Tetragonal Si8C2Sn5Ge from first principles

This crystal was built from Si4CGe3 (P-4m2; itself made from SiGe by substitution) by replacing 83.3% of the Ge by Sn in an ordered pattern.

r2SCAN: meta-GGA DFT (VASP), gave the structure
HSE06: hybrid DFT (VASP), at the r2SCAN geometry
PBEsol: plane-wave DFT (GPAW), relaxed for itself
PET-MAD-S 1.6: machine-learned potential, relaxed for itself

Computing times, on virtual CPUs of a shared AMD EPYC server
Method | k-points | One run
r2SCAN (VASP) | 6×6×6 | not given
PBEsol (GPAW) | 6×6×6 | 10 min on 8 CPUs
HSE06 (VASP) | 6×6×6 | not given
PET-MAD-S 1.6 | n/a | under 1 s on 1 CPU
One run is the wall time to compute the 16-atom cell from scratch, at fixed geometry with those k-points, plus any analysis of its bands, orbitals and charges, which differs between methods. HSE06 (VASP) takes its exact exchange from every second k-point along each axis.

A machine-learned potential finds that this structure, once disturbed, distorts and gains at least 93 meV per atom. The formation energy's elemental references include diamond-cubic C. HSE06 tends to make a metal's bands too wide and its moments too large, so a GGA is often nearer to measurement. The density of states is a broadened average over interpolated bands, and can be 20% or more from the value at the Fermi level itself.

data_Si8C2Sn5Ge
_symmetry_space_group_name_H-M 'I-42m'
_symmetry_Int_Tables_number 121
_cell_length_a 5.527
_cell_length_b 5.527
_cell_length_c 22.577
_cell_angle_alpha 90
_cell_angle_beta 90
_cell_angle_gamma 90
loop_
_atom_site_label
_atom_site_fract_x
_atom_site_fract_y
_atom_site_fract_z
C1 0 0 0.2492
Si1 0.2639 0.2639 0.066
Si2 0.268 0.268 0.291
Sn1 0 0.5 0.137
Sn2 0 0 0
Ge1 0 0 0.5

At 0 K, PET-MAD-S 1.6 finds it unstable against strain. In r2SCAN it is unstable against its elements.

Method | Formation energy (eV/atom) | Volume per atom (Å³) | Density of states within 0.4 eV of E_F (states/eV per atom)
r2SCAN | 0.496 | 21.56 | 0.21
HSE06 | n/a | n/a | 0.15
PBEsol | 0.461 | 21.14 | 0.27
PET-MAD-S 1.6 | 0.492 | 21.39 | n/a

It has no band gap in r2SCAN. It has none in HSE06 either.